Relaxed structures: BaZn3P3

In BaZn3P3, one Zn atom in 12 was replaced by Mg, Cd or In. All runs used one cell of 28 atoms, in which the atoms and the lattice relaxed.

BaZn3P3 (Pm-3n), relaxed in HSE06:
{"group": "Pm-3n", "cell": {"a": 6.734}, "sites": [["Ba", "2a", 0, 0, 0], ["P", "6d", 0, 0.25, 0.5], ["Zn", "6c", 0, 0.5, 0.25]]}

Mg substituting for Zn in BaZn3P3 (Pm-3n), 1 in 12, relaxed in r2SCAN:
{"group": "I-42m", "cell": {"a": 9.738, "c": 12.84}, "sites": [["Ba", "8i", 0.236, 0.236, 0.873], ["Mg", "2b", 0, 0, 0.5], ["P", "4c", 0, 0.5, 0], ["P", "4d", 0, 0.5, 0.25], ["P", "8i", 0.1267, 0.1267, 0.1252], ["P", "8i", 0.1338, 0.1338, 0.6313], ["Zn", "2a", 0, 0, 0], ["Zn", "4e", 0, 0, 0.2536], ["Zn", "16j", 0.1259, 0.3718, 0.1254]]}

Mg substituting for Zn in BaZn3P3 (Pm-3n), 1 in 12, relaxed in PBEsol:
{"group": "I-42m", "cell": {"a": 9.694, "c": 12.656}, "sites": [["Ba", "8i", 0.2331, 0.2331, 0.874], ["Mg", "2b", 0, 0, 0.5], ["P", "4c", 0, 0.5, 0], ["P", "4d", 0, 0.5, 0.25], ["P", "8i", 0.1271, 0.1271, 0.1254], ["P", "8i", 0.1351, 0.1351, 0.6318], ["Zn", "2a", 0, 0, 0], ["Zn", "4e", 0, 0, 0.2542], ["Zn", "16j", 0.1256, 0.3716, 0.1255]]}

Mg substituting for Zn in BaZn3P3 (Pm-3n), 1 in 12, relaxed in HSE06:
{"group": "I-42m", "cell": {"a": 9.837, "c": 12.811}, "sites": [["Ba", "8i", 0.2321, 0.2321, 0.8734], ["Mg", "2b", 0, 0, 0.5], ["P", "4c", 0, 0.5, 0], ["P", "4d", 0, 0.5, 0.25], ["P", "8i", 0.1274, 0.1274, 0.1253], ["P", "8i", 0.1343, 0.1343, 0.6305], ["Zn", "2a", 0, 0, 0], ["Zn", "4e", 0, 0, 0.2541], ["Zn", "16j", 0.1269, 0.3722, 0.1254]]}

Cd substituting for Zn in BaZn3P3 (Pm-3n), 1 in 12, relaxed in r2SCAN:
{"group": "I-42m", "cell": {"a": 9.535, "c": 13.45}, "sites": [["Ba", "8i", 0.2428, 0.2428, 0.8694], ["Cd", "2b", 0, 0, 0.5], ["P", "4c", 0, 0.5, 0], ["P", "4d", 0, 0.5, 0.25], ["P", "8i", 0.1254, 0.1254, 0.123], ["P", "8i", 0.1308, 0.1308, 0.6358], ["Zn", "2a", 0, 0, 0], ["Zn", "4e", 0, 0, 0.2472], ["Zn", "16j", 0.1229, 0.375, 0.1248]]}

Cd substituting for Zn in BaZn3P3 (Pm-3n), 1 in 12, relaxed in PBEsol:
{"group": "I-42m", "cell": {"a": 9.458, "c": 13.332}, "sites": [["Ba", "8i", 0.2415, 0.2415, 0.8677], ["Cd", "2b", 0, 0, 0.5], ["P", "4c", 0, 0.5, 0], ["P", "4d", 0, 0.5, 0.25], ["P", "8i", 0.1256, 0.1256, 0.123], ["P", "8i", 0.1307, 0.1307, 0.6359], ["Zn", "2a", 0, 0, 0], ["Zn", "4e", 0, 0, 0.2471], ["Zn", "16j", 0.1229, 0.3751, 0.1246]]}

Cd substituting for Zn in BaZn3P3 (Pm-3n), 1 in 12, relaxed in HSE06:
{"group": "I-42m", "cell": {"a": 9.599, "c": 13.532}, "sites": [["Ba", "8i", 0.2391, 0.2391, 0.8659], ["Cd", "2b", 0, 0, 0.5], ["P", "4c", 0, 0.5, 0], ["P", "4d", 0, 0.5, 0.25], ["P", "8i", 0.1251, 0.1251, 0.1236], ["P", "8i", 0.1309, 0.1309, 0.635], ["Zn", "2a", 0, 0, 0], ["Zn", "4e", 0, 0, 0.2484], ["Zn", "16j", 0.1233, 0.3754, 0.1242]]}

In substituting for Zn in BaZn3P3 (Pm-3n), 1 in 12, relaxed in r2SCAN:
28
Lattice="6.3623 0.0395 6.8134 -6.3623 7.1137 0.0394 -6.3623 0.0395 6.8134" pbc="T T T"
Ba -3.21 3.21 3.394
P -6.467 5.266 3.367
Zn -7.955 7.132 3.449
In -4.773 7.132 3.449
P -0.104 1.885 3.491
Zn -6.366 3.549 5.011
Zn -0.023 3.596 5.128
P -3.217 0.037 5.177
P 3.305 0.053 5.265
Ba 0 6.779 6.691
Zn -3.274 1.791 6.819
Zn 3.271 1.809 6.835
P -7.886 3.595 6.836
P -4.829 3.595 6.836
P -1.715 3.595 6.836
P 1.678 3.595 6.836
Zn -9.454 5.381 6.836
Zn -3.274 5.4 6.852
Ba 0 0.412 6.981
P -9.42 7.138 8.406
Zn -0.023 3.595 8.543
P -3.217 7.154 8.494
Zn -6.366 3.641 8.66
P 0.004 1.885 10.188
Ba -3.21 3.981 10.277
P -6.358 5.345 10.297
Zn -7.886 7.172 10.262
Zn -4.841 7.172 10.262

In substituting for Zn in BaZn3P3 (Pm-3n), 1 in 12, relaxed in PBEsol:
28
Lattice="6.2656 0.0501 6.7556 -6.2656 7.1177 0.0501 -6.2656 0.0501 6.7556" pbc="T T T"
Ba -3.169 3.136 3.348
P -6.37 5.271 3.331
Zn -7.83 7.142 3.43
In -4.686 7.142 3.43
P -0.104 1.894 3.48
Zn -6.265 3.559 4.957
P -3.177 0.047 5.144
Zn -0.029 3.599 5.098
P 3.275 0.065 5.247
Ba 0.006 6.669 6.653
Zn -3.253 1.803 6.764
Zn 3.25 1.825 6.778
P -7.752 3.608 6.783
P -4.765 3.608 6.783
P -1.716 3.608 6.783
P 1.673 3.608 6.783
Zn -9.281 5.391 6.788
Zn -3.253 5.413 6.803
Ba 0.006 0.546 6.914
P -9.256 7.151 8.319
P -3.177 7.169 8.422
Zn -0.029 3.616 8.468
Zn -6.265 3.657 8.61
P -0.003 1.913 10.093
Ba -3.169 4.08 10.219
P -6.268 5.353 10.229
Zn -7.76 7.192 10.186
Zn -4.787 7.192 10.186

In substituting for Zn in BaZn3P3 (Pm-3n), 1 in 12, relaxed in HSE06:
28
Lattice="6.3089 0.0436 6.8791 -6.3089 7.2266 0.0434 -6.3089 0.0436 6.8791" pbc="T T T"
P -6.387 5.367 3.325
Ba -3.192 3.142 3.387
Zn -7.88 7.247 3.486
In -4.704 7.247 3.486
P -0.078 1.901 3.603
Zn -6.308 3.612 4.917
Zn -0.028 3.647 5.245
P -3.19 0.039 5.251
P 3.269 0.046 5.352
Ba -0.003 6.706 6.785
Zn -3.339 1.848 6.895
Zn 3.334 1.856 6.879
P -7.632 3.656 6.903
P -4.991 3.656 6.903
P -1.79 3.656 6.903
P 1.768 3.656 6.903
Zn -9.284 5.456 6.927
Zn -3.339 5.463 6.912
Ba -0.003 0.606 7.021
P -9.349 7.265 8.455
Zn -0.028 3.665 8.562
P -3.19 7.272 8.556
Zn -6.308 3.699 8.889
P -0.004 1.925 10.21
Ba -3.192 4.17 10.42
Zn -7.828 7.291 10.365
Zn -4.815 7.291 10.365
P -6.313 5.43 10.475
